Relaxed structures: SrRuO3

In SrRuO3, every Ru atom was replaced by Ti, Zr, Nb or Sn. Each began in the structure of SrRuO3, and the atoms and the lattice relaxed within its symmetry.

SrSnO3 (P4/mmm), held on the lattice of SrRuO3, relaxed in PBE (VASP):
{"group": "P4/mmm", "cell": {"a": 3.99, "c": 3.923}, "sites": [["O", "1b", 0, 0, 0.5], ["O", "2f", 0, 0.5, 0], ["Sn", "1a", 0, 0, 0], ["Sr", "1d", 0.5, 0.5, 0.5]]}
